Relaxed structures: SnSi3Ge4

In SnSi3Ge4, one Sn atom in 4 was replaced by Mg, Al or Er. All runs used one cell of 32 atoms, in which the atoms and the lattice relaxed.

Mg substituting for Sn in SnSi3Ge4 (P-43m), 1 in 4, spin-polarized, relaxed in PBEsol (VASP):
{"group": "I-43m", "cell": {"a": 11.346}, "sites": [["Ge", "8c", 0.1298, 0.1298, 0.8702], ["Ge", "24g", 0.1306, 0.1306, 0.3686], ["Mg", "2a", 0, 0, 0], ["Si", "24g", 0.0008, 0.2495, 0.7505], ["Sn", "6b", 0, 0, 0.5]]}

Al substituting for Sn in SnSi3Ge4 (P-43m), 1 in 4, relaxed in PBEsol (VASP):
{"group": "I-43m", "cell": {"a": 11.307}, "sites": [["Al", "2a", 0, 0, 0], ["Ge", "8c", 0.1244, 0.1244, 0.8756], ["Ge", "24g", 0.1313, 0.3686, 0.6314], ["Si", "24g", 0.0013, 0.2483, 0.7517], ["Sn", "6b", 0, 0, 0.5]]}
